Relaxed structures: Ba2HfO4

Films of Ba2HfO4 with (001) faces were cut to different thicknesses. Each has the bulk's composition, and bare surfaces. Indices refer to the conventional cell of the ordered crystal (I4/mmm). The in-plane lattice was held at the bulk's, and all atoms relaxed.

The (001) surface of Ba2HfO4 (I4/mmm), 6.8 Å film, relaxed in PBE (Quantum ESPRESSO):
7
Lattice="4.1871 0 0 0 4.1871 0 0 0 17.2255" pbc="T T F"
O 2.094 2.094 6.525
Ba 0 0 6.617
O 2.094 0 8.613
O 0 2.094 8.613
Hf 2.094 2.094 8.613
Ba 0 0 10.609
O 2.094 2.094 10.7

The (001) surface of Ba2HfO4 (I4/mmm), 13.6 Å film, relaxed in PBE (Quantum ESPRESSO):
14
Lattice="4.1871 0 0 0 4.1871 0 0 0 24.0382" pbc="T T F"
O 2.094 2.094 6.555
Ba 0 0 6.658
O 2.094 0 8.623
O 0 2.094 8.623
Hf 2.094 2.094 8.619
Ba 0 0 10.647
O 2.094 2.094 10.761
O 0 0 13.278
Ba 2.094 2.094 13.391
Hf 0 0 15.419
O 2.094 0 15.415
O 0 2.094 15.415
Ba 2.094 2.094 17.381
O 0 0 17.483

The (001) surface of Ba2HfO4 (I4/mmm), 20.4 Å film, relaxed in PBE (Quantum ESPRESSO):
21
Lattice="4.1871 0 0 0 4.1871 0 0 0 30.8509" pbc="T T F"
O 2.094 2.094 6.584
Ba 0 0 6.685
Hf 2.094 2.094 8.648
O 2.094 0 8.652
O 0 2.094 8.652
Ba 0 0 10.675
O 2.094 2.094 10.789
O 0 0 13.311
Ba 2.094 2.094 13.43
Hf 0 0 15.425
O 2.094 0 15.425
O 0 2.094 15.425
Ba 2.094 2.094 17.421
O 0 0 17.54
O 2.094 2.094 20.062
Ba 0 0 20.176
O 2.094 0 22.199
O 0 2.094 22.199
Hf 2.094 2.094 22.203
Ba 0 0 24.165
O 2.094 2.094 24.267
